Relaxed structures from a DFT study of Au on C's site in SiC (F-43m)

They can include metastable forms, forms that only their symmetry keeps from distorting, and reference structures, such as a clean host or a free molecule. Many lattices were held, and may come from another functional.

A supercell with the defect (1 Au, 31 C and 32 Si atoms, charge +3), relaxed in r2SCAN:
64
Lattice="0 8.7081 0 -8.7081 0 0 0 0 8.7081" pbc="T T T"
Si -4.333 0.001 0
Si -2.2 2.177 0
Si 0 4.377 0
Si -6.532 6.51 0
Au -7.621 1.089 1.089
C -3.266 1.089 1.088
C -5.413 3.296 1.098
C -1.119 3.296 1.078
C -7.62 5.443 1.088
C -3.266 5.443 1.088
C -5.413 7.59 1.078
C -1.119 7.59 1.098
Si -2.2 0.001 2.177
Si -4.333 2.177 2.177
Si -6.532 4.377 2.177
Si -2.209 4.386 2.194
Si -4.324 6.501 2.194
Si 0 6.51 2.177
Si -0.237 2.414 2.413
Si -6.296 8.473 2.413
C -5.413 1.099 3.296
C -1.119 1.079 3.295
C -7.61 3.296 3.296
C -3.269 3.269 3.269
C -5.44 5.44 3.269
C -1.092 5.446 3.269
C -7.63 7.59 3.296
C -3.263 7.617 3.269
Si 0 0.001 4.376
Si -6.532 2.177 4.376
Si -2.209 2.195 4.385
Si -4.351 4.359 4.358
Si -0.018 4.386 4.385
Si -6.515 6.501 4.385
Si -2.182 6.528 4.358
Si -4.324 8.692 4.385
C -7.62 1.089 5.443
C -3.266 1.089 5.443
C -5.44 3.269 5.439
C -1.092 3.269 5.446
C -7.62 5.443 5.443
C -3.266 5.443 5.443
C -5.44 7.617 5.446
C -1.092 7.617 5.439
Si -6.532 0.001 6.509
Si -4.324 2.195 6.5
Si 0 2.177 6.509
Si -6.515 4.386 6.5
Si -2.182 4.359 6.527
Si -4.351 6.528 6.527
Si -0.018 6.501 6.5
Si -2.209 8.692 6.5
C -5.413 1.079 7.59
C -1.119 1.099 7.59
C -7.63 3.296 7.59
C -3.263 3.269 7.617
C -5.44 5.446 7.617
C -1.092 5.44 7.616
C -7.61 7.59 7.59
C -3.269 7.617 7.617
Si -6.297 2.413 8.473
Si -0.237 8.473 8.472
Si -4.324 4.386 8.691
Si -2.209 6.501 8.691

A supercell with the defect (1 Au, 107 C and 108 Si atoms, charge +3), relaxed in r2SCAN:
216
Lattice="0 13.0622 0 -13.0622 0 0 0 0 13.0622" pbc="T T T"
Si -8.673 0 -0.001
Si -2.213 2.178 -0.001
Si -0.001 4.39 -0.001
Si -10.884 10.85 -0.001
Au -11.977 1.085 1.092
C -7.613 1.088 1.089
C -3.273 1.089 1.089
C -9.763 3.299 1.097
C -5.443 3.269 1.089
C -1.124 3.301 1.08
C -11.974 5.45 1.089
C -7.605 5.457 1.094
C -3.281 5.458 1.083
C -9.794 7.62 1.089
C -5.443 7.619 1.088
C -1.092 7.62 1.089
C -11.974 9.79 1.089
C -7.604 9.781 1.083
C -3.281 9.781 1.094
C -9.761 11.939 1.08
C -1.123 11.939 1.096
C -5.443 11.971 1.089
Si -2.212 -0.001 2.178
Si -8.673 2.179 2.178
Si -4.365 2.181 2.181
Si -10.884 4.39 2.178
Si -6.524 4.36 2.181
Si -2.228 4.405 2.196
Si -8.702 6.538 2.181
Si -4.364 6.541 2.183
Si -0.004 6.542 2.181
Si -10.881 8.698 2.181
Si -6.522 8.699 2.183
Si -2.183 8.701 2.181
Si -8.658 10.835 2.196
Si -4.361 10.879 2.181
Si -0.001 10.85 2.178
Si -6.521 13.058 2.181
Si -0.243 2.422 2.42
Si -10.641 12.819 2.42
C -9.761 1.097 3.301
C -5.443 1.088 3.269
C -1.123 1.081 3.3
C -11.965 3.301 3.301
C -7.617 3.268 3.268
C -3.275 3.271 3.272
C -9.794 5.446 3.268
C -5.444 5.446 3.269
C -1.095 5.452 3.272
C -11.974 7.62 3.269
C -7.617 7.618 3.269
C -3.269 7.621 3.269
C -9.791 9.788 3.272
C -5.442 9.793 3.269
C -1.091 9.794 3.268
C -11.982 11.939 3.3
C -7.611 11.967 3.272
C -3.269 11.971 3.268
Si -0.001 -0.001 4.389
Si -10.884 2.178 4.39
Si -6.524 2.182 4.36
Si -2.227 2.194 4.404
Si -8.704 4.359 4.358
Si -4.365 4.365 4.365
Si -0.019 4.405 4.405
Si -10.881 6.539 4.36
Si -6.53 6.532 4.36
Si -2.188 6.542 4.365
Si -8.697 8.698 4.365
Si -4.355 8.707 4.36
Si -0.004 8.701 4.36
Si -10.869 10.835 4.404
Si -6.52 10.874 4.365
Si -2.181 10.881 4.358
Si -8.658 13.044 4.405
Si -4.361 13.058 4.36
C -11.974 1.089 5.45
C -9.794 3.268 5.446
C -5.444 3.268 5.446
C -7.62 5.443 5.443
C -3.269 5.446 5.446
C -9.794 7.619 5.446
C -5.443 7.619 5.444
C -1.092 7.621 5.446
C -7.617 9.793 5.446
C -3.266 9.796 5.443
C -5.442 11.971 5.446
C -1.091 11.971 5.446
C -7.604 1.095 5.458
C -3.281 1.083 5.458
C -1.095 3.271 5.452
C -11.968 5.458 5.458
C -11.979 9.781 5.458
C -9.791 11.967 5.452
Si -8.703 2.182 6.539
Si -4.363 2.182 6.54
Si -0.004 2.181 6.542
Si -10.881 4.36 6.539
Si -6.53 4.36 6.533
Si -2.188 4.365 6.542
Si -8.703 6.532 6.533
Si -4.358 6.535 6.535
Si -0.006 6.541 6.541
Si -10.881 8.699 6.54
Si -6.528 8.705 6.535
Si -2.183 8.707 6.532
Si -8.697 10.874 6.542
Si -4.355 10.88 6.532
Si -0.004 10.879 6.538
Si -10.881 13.058 6.542
Si -6.522 13.056 6.541
Si -2.183 13.058 6.538
C -9.794 1.088 7.62
C -5.443 1.09 7.62
C -1.092 1.088 7.62
C -11.974 3.269 7.62
C -7.617 3.268 7.619
C -3.269 3.268 7.621
C -9.794 5.446 7.619
C -5.443 5.444 7.62
C -1.092 5.446 7.621
C -11.973 7.619 7.62
C -7.618 7.619 7.62
C -3.267 7.619 7.62
C -9.794 9.793 7.621
C -5.443 9.795 7.62
C -1.092 9.793 7.619
C -11.974 11.971 7.62
C -7.617 11.971 7.621
C -3.269 11.971 7.619
Si -10.881 2.181 8.697
Si -6.522 2.182 8.699
Si -2.183 2.182 8.701
Si -8.697 4.365 8.698
Si -4.356 4.36 8.707
Si -0.004 4.36 8.701
Si -10.88 6.54 8.699
Si -6.528 6.535 8.705
Si -2.183 6.532 8.707
Si -8.703 8.707 8.707
Si -4.358 8.705 8.705
Si -0.006 8.699 8.699
Si -10.881 10.88 8.701
Si -6.53 10.88 8.707
Si -2.188 10.874 8.697
Si -8.702 13.059 8.701
Si -4.364 13.056 8.699
Si -0.004 13.058 8.698
C -11.974 1.088 9.79
C -7.605 1.084 9.782
C -3.281 1.095 9.781
C -9.791 3.271 9.788
C -5.442 3.268 9.794
C -1.091 3.268 9.794
C -7.617 5.446 9.794
C -3.266 5.443 9.797
C -11.979 5.457 9.782
C -9.794 7.62 9.794
C -5.443 7.619 9.796
C -1.092 7.618 9.794
C -11.968 9.781 9.781
C -7.62 9.796 9.797
C -3.269 9.793 9.794
C -9.794 11.972 9.794
C -5.444 11.971 9.794
C -1.095 11.967 9.788
Si -10.884 0 10.85
Si -8.659 2.195 10.836
Si -0.001 2.179 10.85
Si -10.868 4.404 10.836
Si -0.019 10.835 10.835
Si -2.228 13.044 10.835
Si -4.362 2.182 10.88
Si -6.521 4.365 10.874
Si -2.181 4.359 10.881
Si -8.697 6.542 10.874
Si -4.356 6.532 10.88
Si -0.004 6.538 10.879
Si -10.881 8.701 10.88
Si -6.53 8.707 10.88
Si -2.188 8.698 10.874
Si -8.704 10.881 10.881
Si -4.365 10.874 10.874
Si -6.524 13.059 10.879
C -9.763 1.081 11.94
C -1.124 1.098 11.938
C -11.982 3.299 11.94
C -11.965 11.939 11.938
C -5.443 1.088 11.971
C -7.611 3.271 11.968
C -3.269 3.268 11.971
C -5.442 5.446 11.971
C -1.091 5.446 11.971
C -9.791 5.451 11.968
C -11.974 7.62 11.971
C -7.617 7.62 11.971
C -3.269 7.619 11.971
C -9.794 9.794 11.971
C -5.444 9.793 11.971
C -1.095 9.788 11.969
C -7.617 11.972 11.971
C -3.275 11.967 11.969
Si -10.645 2.418 12.822
Si -0.243 12.819 12.818
Si -8.659 4.404 13.045
Si -2.227 10.835 13.046
Si -6.52 2.181 13.058
Si -4.362 4.36 13.058
Si -10.881 6.542 13.058
Si -6.522 6.54 13.057
Si -2.183 6.539 13.058
Si -8.703 8.701 13.058
Si -4.363 8.699 13.058
Si -0.004 8.698 13.058
Si -6.524 10.88 13.058
Si -4.365 13.058 13.058

A supercell with the defect (1 Au, 31 C and 32 Si atoms, charge +3), relaxed in HSE06 with r2SCAN's correction to the forces for the k-mesh:
64
Lattice="0 8.6873 0 -8.6873 0 0 0 0 8.6873" pbc="T T T"
Si -4.322 0.001 0.001
Si -2.193 2.172 0
Si 0.001 4.366 0.001
Si -6.516 6.495 0
Au -7.601 1.087 1.086
C -3.259 1.085 1.088
C -5.401 3.287 1.098
C -1.117 3.286 1.077
C -7.603 5.429 1.088
C -3.259 5.429 1.088
C -5.402 7.571 1.077
C -1.118 7.57 1.099
Si -2.194 0.001 2.171
Si -4.322 2.172 2.171
Si -6.516 4.366 2.171
Si -2.203 4.376 2.188
Si -4.312 6.485 2.188
Si 0.001 6.495 2.171
Si -0.24 2.412 2.412
Si -6.276 8.448 2.412
C -5.402 1.096 3.289
C -1.118 1.074 3.29
C -7.592 3.286 3.289
C -3.262 3.259 3.262
C -5.429 5.426 3.262
C -1.09 5.431 3.262
C -7.614 7.57 3.29
C -3.257 7.598 3.262
Si -4.339 4.349 4.347
Si -2.176 6.513 4.347
Si 0.001 0.001 4.365
Si -6.516 2.172 4.365
Si -2.203 2.189 4.375
Si -0.016 4.376 4.375
Si -6.499 6.485 4.375
Si -4.312 8.672 4.375
C -7.603 1.085 5.431
C -3.259 1.085 5.431
C -5.428 3.26 5.428
C -1.09 3.259 5.434
C -7.603 5.429 5.431
C -3.259 5.429 5.431
C -5.429 7.598 5.434
C -1.09 7.598 5.429
Si -6.516 0.001 6.494
Si -4.312 2.19 6.483
Si 0.001 2.172 6.494
Si -2.175 4.349 6.511
Si -6.499 4.377 6.483
Si -4.34 6.513 6.511
Si -0.016 6.485 6.484
Si -2.203 8.672 6.484
C -5.401 1.075 7.573
C -1.117 1.096 7.574
C -7.614 3.287 7.573
C -3.257 3.26 7.6
C -5.428 5.432 7.6
C -1.09 5.426 7.601
C -7.592 7.571 7.574
C -3.262 7.598 7.601
Si -6.273 2.415 8.445
Si -0.24 8.448 8.448
Si -4.312 4.377 8.67
Si -2.203 6.485 8.671

A supercell with the defect (1 Au, 31 C and 32 Si atoms, charge +3), relaxed in PBEsol with r2SCAN's correction to the forces for the k-mesh:
64
Lattice="0 8.7165 0 -8.7165 0 0 0 0 8.7165" pbc="T T T"
Si -4.336 0.002 0
Si -2.2 2.18 0
Si 0.001 4.381 0
Si -6.538 6.517 0
Au -7.628 1.089 1.091
C -3.27 1.089 1.091
C -5.419 3.298 1.104
C -1.122 3.299 1.078
C -7.629 5.447 1.091
C -3.27 5.447 1.091
C -5.418 7.595 1.078
C -1.122 7.595 1.105
Si -2.201 0.001 2.179
Si -4.336 2.18 2.178
Si -6.538 4.381 2.178
Si -2.21 4.39 2.197
Si -4.327 6.507 2.197
Si 0.001 6.516 2.179
Si -0.238 2.418 2.417
Si -6.299 8.479 2.417
C -5.418 1.102 3.301
C -1.122 1.075 3.302
C -7.616 3.299 3.301
C -3.273 3.271 3.273
C -5.447 5.444 3.273
C -1.094 5.449 3.273
C -7.642 7.595 3.302
C -3.268 7.623 3.273
Si 0.001 0.001 4.38
Si -6.538 2.18 4.38
Si -2.21 2.198 4.389
Si -4.354 4.363 4.362
Si -0.018 4.39 4.389
Si -6.52 6.507 4.389
Si -2.183 6.534 4.362
Si -4.327 8.699 4.389
C -7.629 1.089 5.449
C -3.27 1.089 5.45
C -5.447 3.271 5.447
C -7.629 5.447 5.45
C -3.27 5.447 5.449
C -1.094 7.623 5.447
C -1.094 3.271 5.452
C -5.447 7.623 5.452
Si -6.538 0.002 6.515
Si -4.327 2.198 6.506
Si 0.001 2.18 6.515
Si -6.519 4.39 6.506
Si -2.183 4.363 6.533
Si -4.354 6.535 6.533
Si -0.018 6.507 6.506
Si -2.21 8.699 6.506
C -5.419 1.076 7.598
C -1.122 1.102 7.597
C -7.642 3.298 7.598
C -3.268 3.271 7.626
C -5.447 5.45 7.626
C -1.094 5.444 7.626
C -7.616 7.595 7.597
C -3.273 7.623 7.626
Si -6.299 2.418 8.478
Si -0.238 8.479 8.478
Si -4.327 4.39 8.698
Si -2.21 6.507 8.699
